Relaxed structures: NaZn2Ga2

Films of NaZn2Ga2 with (100) faces were cut to different thicknesses. Each has the bulk's composition, and bare surfaces. Indices refer to the conventional cell of the ordered crystal (I4/mmm). The in-plane lattice was held at the bulk's, and all atoms relaxed.

NaZn2Ga2 (I4/mmm), relaxed in LDA (GPAW):
{"group": "I4/mmm", "cell": {"a": 3.95, "c": 11.273}, "sites": [["Ga", "4e", 0, 0, 0.3906], ["Na", "2a", 0, 0, 0], ["Zn", "4d", 0, 0.5, 0.25]]}

The (100) surface of NaZn2Ga2 (I4/mmm), 4.0 Å film, relaxed in LDA (GPAW):
10
Lattice="11.2731 0 0 0 3.95 0 0 0 14.9799" pbc="T T F"
Ga 1.215 1.975 6.331
Ga 10.058 1.975 6.331
Na 5.637 1.975 6.483
Zn 2.563 0 6.825
Zn 8.711 0 6.825
Zn 3.074 1.975 8.155
Zn 8.199 1.975 8.155
Na 0 0 8.497
Ga 4.422 0 8.649
Ga 6.851 0 8.649

The (100) surface of NaZn2Ga2 (I4/mmm), 5.9 Å film, relaxed in LDA (GPAW):
15
Lattice="11.2731 0 0 0 3.95 0 0 0 16.9598" pbc="T T F"
Ga 1.235 1.975 6.471
Na 5.637 1.975 6.518
Ga 10.038 1.975 6.471
Zn 2.615 0 6.811
Zn 8.658 0 6.811
Na 0 0 8.48
Ga 4.455 0 8.48
Ga 6.818 0 8.48
Zn 2.929 1.975 8.48
Zn 8.344 1.975 8.48
Zn 2.615 0 10.149
Zn 8.658 0 10.149
Na 5.637 1.975 10.442
Ga 1.235 1.975 10.489
Ga 10.038 1.975 10.489

The (100) surface of NaZn2Ga2 (I4/mmm), 7.9 Å film, relaxed in LDA (GPAW):
20
Lattice="11.2731 0 0 0 3.95 0 0 0 18.9397" pbc="T T F"
Ga 1.226 1.975 6.378
Ga 10.047 1.975 6.378
Na 5.637 1.975 6.453
Zn 2.626 0 6.762
Zn 8.647 0 6.762
Ga 4.425 0 8.445
Ga 6.848 0 8.445
Na 0 0 8.5
Zn 2.796 1.975 8.507
Zn 8.477 1.975 8.507
Zn 2.841 0 10.432
Zn 8.432 0 10.432
Na 5.637 1.975 10.439
Ga 1.211 1.975 10.495
Ga 10.062 1.975 10.495
Zn 3.011 1.975 12.177
Zn 8.262 1.975 12.177
Na 0 0 12.486
Ga 4.41 0 12.561
Ga 6.863 0 12.561
